Relaxed structures: TaNbC2

The Nb and Ta atoms of TaNbC2 were arranged in different patterns on the sites that they share. All patterns used one cell of 12 atoms with 6 of these sites, and the atoms and the lattice relaxed.

TaNbC2 (P2/m), P4/mmm order, relaxed in r2SCAN (VASP):
{"group": "P2/m", "cell": {"a": 3.164, "b": 3.161, "c": 4.477, "beta": 90.05}, "sites": [["C", "1b", 0, 0.5, 0], ["C", "1g", 0.5, 0, 0.5], ["Nb", "1d", 0.5, 0, 0], ["Ta", "1f", 0, 0.5, 0.5]]}

TaNbC2 (Pm), relaxed in r2SCAN (VASP):
{"group": "Pm", "cell": {"a": 5.486, "b": 3.161, "c": 7.75, "beta": 90.01}, "sites": [["C", "1a", 0.0034, 0, 0.5022], ["C", "1a", 0.3394, 0, 0.1645], ["C", "1a", 0.6677, 0, 0.8317], ["C", "1b", 0.1726, 0.5, 0.8313], ["C", "1b", 0.5036, 0.5, 0.502], ["C", "1b", 0.8342, 0.5, 0.1651], ["Nb", "1a", 0.0037, 0, 0.0008], ["Nb", "1a", 0.6722, 0, 0.3337], ["Nb", "1b", 0.1678, 0.5, 0.3306], ["Ta", "1a", 0.3351, 0, 0.6642], ["Ta", "1b", 0.504, 0.5, 0.0004], ["Ta", "1b", 0.8382, 0.5, 0.6672]]}

TaNbC2 (Pm), relaxed in PBEsol (VASP):
{"group": "Pm", "cell": {"a": 5.45, "b": 3.142, "c": 7.7, "beta": 90.01}, "sites": [["C", "1a", 0.0034, 0, 0.5013], ["C", "1a", 0.3387, 0, 0.1651], ["C", "1a", 0.6683, 0, 0.8321], ["C", "1b", 0.1719, 0.5, 0.8318], ["C", "1b", 0.5036, 0.5, 0.5012], ["C", "1b", 0.8349, 0.5, 0.1655], ["Nb", "1a", 0.0038, 0, 0.0005], ["Nb", "1a", 0.6715, 0, 0.3334], ["Nb", "1b", 0.1685, 0.5, 0.3312], ["Ta", "1a", 0.3354, 0, 0.6647], ["Ta", "1b", 0.5038, 0.5, 0.0002], ["Ta", "1b", 0.8378, 0.5, 0.6669]]}
